Relaxed structures: ScVO4

In ScVO4 at 3 GPa, every Sc atom was replaced by Al, In or La. Each began in the structure of ScVO4, and the atoms and the lattice relaxed at 3 GPa within its symmetry.

ScVO4 (P2/c), at 3 GPa, relaxed in optPBE-vdW (VASP):
{"group": "P2/c", "cell": {"a": 4.784, "b": 5.248, "c": 4.978, "beta": 97.24}, "sites": [["O", "4g", 0.2495, 0.0935, 0.1003], ["O", "4g", 0.265, 0.4229, 0.499], ["Sc", "2e", 0, 0.246, 0.75], ["V", "2f", 0.5, 0.3037, 0.25]]}

ScVO4 (P2/c), at 3 GPa, relaxed in WC (SIESTA):
{"group": "P2/c", "cell": {"a": 4.742, "b": 5.125, "c": 4.935, "beta": 97.93}, "sites": [["O", "4g", 0.2474, 0.0867, 0.1044], ["O", "4g", 0.2625, 0.4281, 0.4941], ["Sc", "2e", 0, 0.2473, 0.75], ["V", "2f", 0.5, 0.3034, 0.25]]}

AlVO4 (P2/c), at 3 GPa, relaxed in r2SCAN (our DFT code):
{"group": "P2/c", "cell": {"a": 4.327, "b": 5.33, "c": 4.677, "beta": 90.0}, "sites": [["Al", "2e", 0, 0.1621, 0.75], ["O", "4g", 0.2327, 0.1197, 0.4122], ["O", "4g", 0.2712, 0.3813, 0.926], ["V", "2f", 0.5, 0.3233, 0.25]]}

AlVO4 (P2/c), at 3 GPa, relaxed in PBEsol (our DFT code):
{"group": "P2/c", "cell": {"a": 4.328, "b": 5.324, "c": 4.678, "beta": 90.05}, "sites": [["Al", "2e", 0, 0.1621, 0.75], ["O", "4g", 0.2328, 0.12, 0.0887], ["O", "4g", 0.2716, 0.3821, 0.5742], ["V", "2f", 0.5, 0.3248, 0.25]]}

AlVO4 (P2/c), at 3 GPa, relaxed in optPBE-vdW (VASP):
{"group": "P2/c", "cell": {"a": 4.368, "b": 5.388, "c": 4.733, "beta": 90.05}, "sites": [["Al", "2e", 0, 0.1617, 0.75], ["O", "4g", 0.2325, 0.1197, 0.0877], ["O", "4g", 0.2708, 0.381, 0.5746], ["V", "2f", 0.5, 0.3248, 0.25]]}

AlVO4 (P2/c), at 3 GPa, relaxed in WC (SIESTA):
{"group": "P2/c", "cell": {"a": 4.328, "b": 5.34, "c": 4.696, "beta": 90.05}, "sites": [["Al", "2e", 0, 0.1623, 0.75], ["O", "4g", 0.2339, 0.1186, 0.0883], ["O", "4g", 0.2707, 0.3838, 0.5737], ["V", "2f", 0.5, 0.3254, 0.25]]}

InVO4 (P2/c), at 3 GPa, relaxed in r2SCAN (our DFT code):
{"group": "P2/c", "cell": {"a": 4.72, "b": 5.583, "c": 4.922, "beta": 92.35}, "sites": [["In", "2e", 0, 0.2019, 0.75], ["O", "4g", 0.2515, 0.1211, 0.1109], ["O", "4g", 0.2884, 0.4047, 0.5428], ["V", "2f", 0.5, 0.3185, 0.25]]}

InVO4 (P2/c), at 3 GPa, relaxed in PBEsol (our DFT code):
{"group": "P2/c", "cell": {"a": 4.716, "b": 5.583, "c": 4.909, "beta": 92.28}, "sites": [["In", "2e", 0, 0.2015, 0.75], ["O", "4g", 0.2508, 0.1211, 0.1122], ["O", "4g", 0.2895, 0.4058, 0.5447], ["V", "2f", 0.5, 0.3195, 0.25]]}

InVO4 (P2/c), at 3 GPa, relaxed in optPBE-vdW (VASP):
{"group": "P2/c", "cell": {"a": 4.773, "b": 5.669, "c": 4.982, "beta": 92.2}, "sites": [["In", "2e", 0, 0.2013, 0.75], ["O", "4g", 0.2519, 0.122, 0.1113], ["O", "4g", 0.2895, 0.405, 0.5444], ["V", "2f", 0.5, 0.3197, 0.25]]}

InVO4 (P2/c), at 3 GPa, relaxed in WC (SIESTA):
{"group": "P2/c", "cell": {"a": 4.751, "b": 5.584, "c": 4.933, "beta": 92.82}, "sites": [["In", "2e", 0, 0.2079, 0.75], ["O", "4g", 0.2522, 0.1175, 0.1123], ["O", "4g", 0.2886, 0.4096, 0.5402], ["V", "2f", 0.5, 0.3177, 0.25]]}

LaVO4 (P4/nbm), at 3 GPa, relaxed in r2SCAN (our DFT code):
{"group": "P4/nbm", "origin": 2, "cell": {"a": 5.741, "c": 4.763}, "sites": [["La", "2a", 0.25, 0.25, 0], ["O", "8m", 0.0866, 0.5866, 0.27], ["V", "2d", 0.25, 0.75, 0.5]]}

LaVO4 (P4/nbm), at 3 GPa, relaxed in PBEsol (our DFT code):
{"group": "P4/nbm", "origin": 2, "cell": {"a": 5.691, "c": 4.741}, "sites": [["La", "2a", 0.25, 0.25, 0], ["O", "8m", 0.0852, 0.5852, 0.2686], ["V", "2d", 0.25, 0.75, 0.5]]}

LaVO4 (P4/nbm), at 3 GPa, relaxed in optPBE-vdW (VASP):
{"group": "P4/nbm", "origin": 2, "cell": {"a": 5.777, "c": 4.804}, "sites": [["La", "2a", 0.25, 0.25, 0], ["O", "8m", 0.0858, 0.5858, 0.2689], ["V", "2d", 0.25, 0.75, 0.5]]}

LaVO4 (P4/nbm), at 3 GPa, relaxed in WC (SIESTA):
{"group": "P4/nbm", "origin": 2, "cell": {"a": 5.7, "c": 4.762}, "sites": [["La", "2a", 0.25, 0.25, 0], ["O", "8m", 0.0844, 0.5844, 0.2691], ["V", "2d", 0.25, 0.75, 0.5]]}
